Monoclinic Pb4SiGe5 from first principles

Pb4SiGe5 was derived from Sn2Si3 (C2/m; itself made from Si by substitution) by replacing 83.3% of the Si by Ge in an ordered pattern, then replacing Sn by Pb.

The geometry is from r2SCAN (our DFT code, 500 eV cutoff) under symmetry constraints. Values from PBEsol (our DFT code), the machine-learned potential PET-OMat-S and BEEF-vdW (VASP) follow a separate relaxation.

Computing times, on virtual CPUs of a shared AMD EPYC server
Method | k-points | One run
r2SCAN (our DFT code) | 8×6×8 | 3 min on 2 CPUs
PBEsol (our DFT code) | 8×6×8 | 2.7 min on 2 CPUs
BEEF-vdW (VASP) | 8×6×8 | not given
r2SCAN+SOC (our DFT code) | 8×6×8 | 2.4 min on 8 CPUs
HSE06 (our DFT code) | 8×6×8 | 1.7 min on 16 CPUs
PET-OMat-S | n/a | under 1 s on 1 CPU
One run is the wall time to compute the 10-atom cell from scratch, at fixed geometry with those k-points, plus any analysis of its bands, orbitals and charges, which differs between methods.

BEEF-vdW is a GGA with nonlocal correlation for dispersion forces, fitted with surface chemistry in mind. The density of states is a broadened average over interpolated bands, and can be 20% or more from the value at the Fermi level itself.

Property | r2SCAN | PBEsol | PET-OMat-S | BEEF-vdW
Formation energy (eV/atom) | 0.209 | 0.247 | 0.241 | 0.251
Volume per atom (Å³) | 29.16 | 28.87 | 30.32 | 31.35
Bulk modulus (GPa) | n/a | 45 | 40 | n/a
Density of states at E_F (states/eV per atom) | 0.10 | 0.13 | n/a | 0.17
Shear modulus (GPa) | n/a | 23 | 19 | n/a
Debye temperature from elasticity (K) | n/a | 194 | 180 | n/a
Highest phonon at Γ (cm⁻¹) | 351 | 346 | 326 | n/a

It has no band gap in r2SCAN, and the states at the Fermi level are mainly Ge p and Pb p. It has none in HSE06 either.

At 0 K, r2SCAN finds no imaginary vibration at the zone centre. In r2SCAN it is unstable against its elements.

data_Pb4SiGe5
_symmetry_space_group_name_H-M 'Cm'
_symmetry_Int_Tables_number 8
_cell_length_a 22.421
_cell_length_b 4.337
_cell_length_c 6.228
_cell_angle_alpha 90
_cell_angle_beta 105.64
_cell_angle_gamma 90
loop_
_atom_site_label
_atom_site_fract_x
_atom_site_fract_y
_atom_site_fract_z
Ge1 0.3503 0 0.7597
Ge2 0.2581 0 0.9114
Si1 0.7418 0 0.0984
Ge3 0.651 0 0.239
Ge4 0.5503 0 0.9473
Ge5 0.451 0 0.0507
Pb1 0.8342 0 0.4821
Pb2 0.1648 0 0.5162
Pb3 0.0545 0 0.6887
Pb4 0.9441 0 0.3065